KLaCs2I6 (R3)

KLaCs2I6 was built from RbLaTl2I6 (R3) by replacing Rb by K, then replacing Tl by Cs.

r2SCAN: meta-GGA DFT (our DFT code), gave the structure
G0W0@r2SCAN: many-body GW (VASP), at the r2SCAN geometry

Computing times, on virtual CPUs of a shared AMD EPYC server
Method | k-points | One run
r2SCAN (our DFT code) | 3×3×3 | 88 s on 1 CPU
r2SCAN+D3(BJ) (VASP) | 3×3×3 | not given
r2SCANh (VASP) | 2×2×2 | not given
HSE06 (our DFT code) | 2×2×2 | 51 s on 2 CPUs
G0W0@r2SCAN (VASP) | 2×2×2 | not given
G0W0+BSE (VASP) | 3×3×3 | not given
One run is the wall time to compute the 10-atom cell from scratch, at fixed geometry with those k-points, plus any analysis of its bands, orbitals and charges, which differs between methods. The time of a method with +BSE in its name includes its semilocal bands and screening, but not the run whose gap it borrows.

The G0W0@r2SCAN gap is rough, as its basis and k-mesh aren't fully converged. Spin-orbit coupling is left out of the properties listed below, though the crystal holds I. The formation energy's elemental references include the I2 molecule.

Method | Band gap (eV) | Formation energy (eV/atom) | Volume per atom (Å³)
r2SCAN | 3.75 | −1.923 | 53.12
G0W0@r2SCAN | 5.91 | n/a | n/a

In r2SCAN the gap is direct; the valence edge is mainly I p; the conduction edge is mainly La f. The machine-learned potential PET-OMAD-S+D3(BJ) disagrees on the volume per atom, giving 44.98 Å³. TASK in the program VASP has no result, as it failed a test of convergence.

At 0 K, r2SCAN finds a vibration that is very soft or unstable. Local-orbital PBEsol in the program SIESTA relaxes the crystal into a higher symmetry, or very nearly so.

The crystal is trigonal (R3). Its primitive cell in JSON:
{"lattice_angstrom": [[4.6196, 2.6671, 7.1849], [-4.6196, 2.6671, 7.1849], [0.0, -5.3342, 7.1849]], "species": ["K", "I", "I", "I", "I", "I", "I", "La", "Cs", "Cs"], "fractional": [[0.9989, 0.9989, 0.9989], [0.2561, 0.6564, 0.8154], [0.6564, 0.8154, 0.2561], [0.8154, 0.2561, 0.6564], [0.3409, 0.1727, 0.7146], [0.1727, 0.7146, 0.3409], [0.7146, 0.3409, 0.1727], [0.4963, 0.4963, 0.4963], [0.7645, 0.7645, 0.7645], [0.2612, 0.2612, 0.2612]]}